Computed properties of MnAgTl2Te4 (I-42m)

This crystal was built from MnAgIn2Te4 (I-42m) by replacing In by Tl.

How was it computed?
The geometry is from PBEsol (our DFT code, 420 eV cutoff) under symmetry constraints. Values from the hybrid HSE06 (our DFT code) and the machine-learned potential PET-OMat-S follow a separate relaxation.

Computing times, on virtual CPUs of a shared AMD EPYC server
Method | k-points | One run
PBEsol (our DFT code) | 8×8×8 | 2.1 min on 2 CPUs
r2SCAN (our DFT code) | 8×8×8 | 2.2 min on 2 CPUs
HSE06 (our DFT code) | 7×7×7 | 1.9 min on 16 CPUs
HSE12s (our DFT code) | 7×7×7 | 91 s on 16 CPUs
PET-OMat-S | n/a | under 1 s on 1 CPU
PBEsol+DMFT (w2dynamics) | 6×6×6 | not given
One run is the wall time to compute the 8-atom cell from scratch, at fixed geometry with those k-points, plus any analysis of its bands, orbitals and charges, which differs between methods. DMFT's k-points and times are for primitive cells, which can have fewer atoms, and one run covers its bands and all the iterations of its loop.

The formation energy's elemental references include antiferromagnetic fcc Mn. HSE06 tends to make a metal's bands too wide and its moments too large, so a GGA is often nearer to measurement. Bulk MnAgTl2Te4 was computed with parallel spins. At its relaxed geometry under PBEsol, the lower of two antiparallel starts ends about 65 meV per magnetic atom higher, and no other order was tried.

Where are the atoms?
The crystal is tetragonal (I-42m). Its primitive cell in fractional coordinates:
a, b, c = 7.815, 7.815, 7.815 Å; α, β, γ = 130.06°, 130.06°, 73.31°
Mn 0.5 0.5 0
Ag 0 0 0
Tl 0.25 0.75 0.5
Tl 0.75 0.25 0.5
Te 0.1534 0.635 0
Te 0.365 0.365 0.5184
Te 0.635 0.1534 0
Te 0.8466 0.8466 0.4816

What does the calculation predict?
Method | Formation energy (eV/atom) | Spin moment per atom (μB) | Volume per atom (Å³) | Bulk modulus (GPa)
PBEsol | −0.024 | 0.50 | 34.12 | 35
HSE06 | −0.289 | 0.56 | 36.35 | n/a
PET-OMat-S | −0.145 | n/a | 36.44 | 29

It has no band gap in PBEsol, and the states at the Fermi level are mainly Te p and Mn d. It has none in HSE06 or HSE12s either. GAM in the program VASP disagrees on the volume per atom, giving 40.15 Å³. Dynamical mean-field theory (PBEsol+DMFT in w2dynamics; U = 6 eV and J = 0.76 eV on Mn d; a static U of 2 eV on Te p) describes the paramagnet at 600 K. Such results depend on U and J, and some true Mott insulators stay metals. The paramagnet is a bad metal, in which d electrons of Mn scatter too strongly to form quasiparticles, so it has no mass enhancement. It has unscreened d moments of up to 4.0 μB.

What is known of its stability?
At 0 K, PBEsol finds no imaginary vibration at the zone centre, though r2SCAN in our DFT code finds it unstable, with imaginary vibration at the zone centre (down to 60i cm⁻¹).